Relaxed structures: Ca3YZr2N6

Films of Ca3YZr2N6 with (010) faces were cut to different thicknesses. Each has the bulk's composition, and bare surfaces. Indices refer to the conventional cell of the ordered crystal (C2/m). On the hexagonal axes of the simpler crystal in which Y and Zr aren't told apart, (010) is of the type {11-20}. The in-plane lattice was held at the bulk's, and all atoms relaxed.

Ca3YZr2N6 (C2/m), relaxed in PBEsol:
{"group": "C2/m", "cell": {"a": 5.793, "b": 10.035, "c": 5.906, "beta": 109.12}, "sites": [["Ca", "2a", 0, 0, 0], ["Ca", "4g", 0, 0.333, 0], ["N", "4i", 0.2248, 0, 0.7211], ["N", "8j", 0.2477, 0.3256, 0.7195], ["Y", "2d", 0, 0.5, 0.5], ["Zr", "4h", 0, 0.167, 0.5]]}

Ca3YZr2N6 (C2/m), relaxed in r2SCAN+D3(BJ):
{"group": "C2/m", "cell": {"a": 5.815, "b": 10.074, "c": 5.925, "beta": 109.14}, "sites": [["Ca", "2a", 0, 0, 0], ["Ca", "4g", 0, 0.3331, 0], ["N", "4i", 0.2247, 0, 0.7213], ["N", "8j", 0.2478, 0.3254, 0.7195], ["Y", "2d", 0, 0.5, 0.5], ["Zr", "4h", 0, 0.167, 0.5]]}

The (010) surface of Ca3YZr2N6 (C2/m), 5.0 Å film, relaxed in r2SCAN:
12
Lattice="5.9511 -0.0002 0 -1.9121 5.5152 0 0 0 16.5013" pbc="T T F"
Ca 0 0 6.493
N 3.714 1.504 6.584
N 0.325 4.011 6.584
Zr 2.019 2.758 6.76
Y 2.976 0 8.251
N 1.128 1.5 8.251
Ca -0.956 2.758 8.251
N 2.911 4.015 8.251
Zr 2.019 2.758 9.741
N 3.714 1.504 9.917
N 0.325 4.011 9.917
Ca 0 0 10.008

The (010) surface of Ca3YZr2N6 (C2/m), 5.0 Å film, relaxed in PBEsol:
12
Lattice="5.9059 0 0 -1.8974 5.4732 0 0 0 16.5013" pbc="T T F"
Ca 0 0 6.511
N 3.693 1.488 6.599
N 0.315 3.985 6.599
Zr 2.004 2.737 6.765
Y 2.953 0 8.251
N 1.12 1.493 8.251
Ca -0.949 2.737 8.251
N 2.889 3.98 8.251
Zr 2.004 2.737 9.737
N 3.693 1.488 9.902
N 0.315 3.985 9.902
Ca 0 0 9.99

The (010) surface of Ca3YZr2N6 (C2/m), 5.0 Å film, relaxed in r2SCAN+D3(BJ):
12
Lattice="5.9247 -0.0015 0 -1.9049 5.4944 0 0 0 16.5013" pbc="T T F"
Ca 0 0 6.487
N 3.703 1.495 6.58
N 0.317 3.998 6.58
Zr 2.01 2.746 6.759
Y 2.962 -0.001 8.251
N 1.121 1.494 8.251
Ca -0.952 2.747 8.251
N 2.899 3.998 8.251
Zr 2.01 2.746 9.743
N 3.703 1.495 9.921
N 0.317 3.998 9.921
Ca 0 0 10.014

The (010) surface of Ca3YZr2N6 (C2/m), 10.0 Å film, relaxed in r2SCAN:
24
Lattice="5.9511 -0.0002 0 -1.9121 5.5152 0 0 0 21.519" pbc="T T F"
Ca 0 0 6.459
N 3.732 1.495 6.569
N 0.307 4.02 6.569
Zr 2.019 2.758 6.806
Y 2.976 0 8.138
N 1.098 1.465 8.121
N 2.941 4.05 8.121
Ca -0.956 2.758 8.187
Ca 0 0 9.892
N 3.797 1.348 10.033
N 0.242 4.167 10.033
Zr 2.019 2.758 10.064
Zr 2.976 0 11.455
N 1.198 1.41 11.486
N 2.841 4.105 11.486
Ca -0.956 2.758 11.627
Ca 0 0 13.332
N 3.897 1.292 13.398
Y 2.019 2.758 13.381
N 0.142 4.223 13.398
Zr 2.976 0 14.713
N 1.263 1.263 14.95
N 2.776 4.252 14.95
Ca -0.956 2.758 15.06

The (010) surface of Ca3YZr2N6 (C2/m), 10.0 Å film, relaxed in PBEsol:
24
Lattice="5.9059 0 0 -1.8974 5.4732 0 0 0 21.519" pbc="T T F"
Ca 0 0 6.502
N 3.711 1.486 6.612
N 0.298 3.988 6.612
Zr 2.004 2.737 6.827
N 1.092 1.455 8.149
N 2.916 4.018 8.149
Y 2.953 0 8.169
Ca -0.949 2.737 8.216
Ca 0 0 9.902
N 3.773 1.34 10.036
N 0.235 4.134 10.036
Zr 2.004 2.737 10.054
Zr 2.953 0 11.465
N 1.184 1.397 11.483
N 2.825 4.076 11.483
Ca -0.949 2.737 11.617
Ca 0 0 13.303
N 3.865 1.281 13.37
Y 2.004 2.737 13.35
N 0.143 4.192 13.37
Zr 2.953 0 14.692
N 1.246 1.251 14.907
N 2.762 4.222 14.907
Ca -0.949 2.737 15.017

The (010) surface of Ca3YZr2N6 (C2/m), 10.0 Å film, relaxed in r2SCAN+D3(BJ):
24
Lattice="5.9247 -0.0015 0 -1.9049 5.4944 0 0 0 21.519" pbc="T T F"
Ca 0 0 6.464
N 3.723 1.485 6.573
N 0.297 4.008 6.573
Zr 2.01 2.746 6.81
Y 2.962 -0.001 8.149
N 1.094 1.462 8.131
N 2.926 4.031 8.131
Ca -0.952 2.747 8.201
Ca 0 0 9.894
N 3.784 1.343 10.032
N 0.236 4.15 10.032
Zr 2.01 2.746 10.059
Zr 2.962 -0.001 11.46
N 1.188 1.403 11.487
N 2.832 4.09 11.487
Ca -0.952 2.747 11.625
Ca 0 0 13.318
N 3.879 1.284 13.388
Y 2.01 2.746 13.37
N 0.141 4.209 13.388
Zr 2.962 -0.001 14.709
N 1.249 1.261 14.946
N 2.771 4.232 14.946
Ca -0.952 2.747 15.055

The (010) surface of Ca3YZr2N6 (C2/m), 15.1 Å film, relaxed in r2SCAN:
36
Lattice="5.9511 -0.0002 0 -1.9121 5.5152 0 0 0 26.5367" pbc="T T F"
Ca 0 0 6.449
N 3.753 1.484 6.556
N 0.286 4.031 6.556
Zr 2.019 2.758 6.785
N 1.106 1.469 8.091
N 2.933 4.046 8.091
Y 2.976 0 8.168
Ca -0.956 2.758 8.184
Ca 0 0 9.887
N 3.794 1.366 9.977
Zr 2.019 2.758 10.034
N 0.245 4.149 9.977
N 1.187 1.416 11.476
N 2.852 4.099 11.476
Zr 2.976 0 11.581
Ca -0.956 2.758 11.583
Ca 0 0 13.268
N 3.863 1.23 13.268
Y 2.019 2.758 13.268
N 0.176 4.285 13.268
Zr 2.976 0 14.955
Ca -0.956 2.758 14.954
N 1.187 1.416 15.061
N 2.852 4.099 15.061
Zr 2.019 2.758 16.503
N 3.794 1.366 16.56
N 0.245 4.149 16.56
Ca 0 0 16.65
Y 2.976 0 18.369
N 1.106 1.469 18.445
Ca -0.956 2.758 18.352
N 2.933 4.046 18.445
Zr 2.019 2.758 19.752
N 3.753 1.484 19.981
N 0.286 4.031 19.981
Ca 0 0 20.088

The (010) surface of Ca3YZr2N6 (C2/m), 15.1 Å film, relaxed in PBEsol:
36
Lattice="5.9059 0 0 -1.8974 5.4732 0 0 0 26.5367" pbc="T T F"
Ca 0 0 6.511
N 3.729 1.476 6.62
N 0.279 3.997 6.62
Zr 2.004 2.737 6.826
N 1.098 1.459 8.14
N 2.91 4.014 8.14
Y 2.953 0 8.209
Ca -0.949 2.737 8.227
Ca 0 0 9.915
N 3.769 1.355 10.002
Zr 2.004 2.737 10.047
N 0.239 4.118 10.002
N 1.174 1.403 11.492
N 2.834 4.07 11.492
Zr 2.953 0 11.593
Ca -0.949 2.737 11.596
Ca 0 0 13.268
N 3.836 1.224 13.268
Y 2.004 2.737 13.268
N 0.173 4.249 13.268
Zr 2.953 0 14.943
Ca -0.949 2.737 14.94
N 1.174 1.403 15.044
N 2.834 4.07 15.044
N 3.769 1.355 16.534
Zr 2.004 2.737 16.489
N 0.239 4.118 16.534
Ca 0 0 16.622
Y 2.953 0 18.328
Ca -0.949 2.737 18.31
N 1.098 1.459 18.397
N 2.91 4.014 18.397
Zr 2.004 2.737 19.711
N 3.729 1.476 19.917
N 0.279 3.997 19.917
Ca 0 0 20.026

The (010) surface of Ca3YZr2N6 (C2/m), 15.1 Å film, relaxed in r2SCAN+D3(BJ):
36
Lattice="5.9247 -0.0015 0 -1.9049 5.4944 0 0 0 26.5367" pbc="T T F"
Ca 0 0 6.463
N 3.743 1.475 6.567
N 0.277 4.018 6.567
Zr 2.01 2.746 6.797
N 1.1 1.465 8.108
N 2.92 4.028 8.108
Y 2.962 -0.001 8.185
Ca -0.952 2.747 8.206
Ca 0 0 9.898
N 3.781 1.361 9.984
Zr 2.01 2.746 10.04
N 0.239 4.132 9.984
N 1.178 1.409 11.483
N 2.842 4.084 11.483
Zr 2.962 -0.001 11.587
Ca -0.952 2.747 11.591
Ca 0 0 13.268
N 3.848 1.226 13.268
Y 2.01 2.746 13.268
N 0.172 4.266 13.268
Zr 2.962 -0.001 14.949
Ca -0.952 2.747 14.945
N 1.178 1.409 15.054
N 2.842 4.084 15.054
Zr 2.01 2.746 16.497
Ca 0 0 16.638
N 3.781 1.361 16.552
N 0.239 4.132 16.552
Ca -0.952 2.747 18.33
Y 2.962 -0.001 18.351
N 1.1 1.465 18.428
N 2.92 4.028 18.428
Zr 2.01 2.746 19.74
N 3.743 1.475 19.97
N 0.277 4.018 19.97
Ca 0 0 20.073
